Relaxed structures: YSc2N3

In YSc2N3, every Y atom was replaced by In or Bi. Each began in the structure of YSc2N3, and the atoms and the lattice relaxed within its symmetry.

InSc2N3 (Immm), held on the lattice of YSc2N3, relaxed in PBE (VASP):
{"group": "Immm", "cell": {"a": 3.283, "b": 4.676, "c": 9.874}, "sites": [["In", "2c", 0, 0, 0.5], ["N", "2b", 0, 0.5, 0.5], ["N", "4j", 0, 0.5, 0.1762], ["Sc", "4i", 0, 0, 0.1674]]}
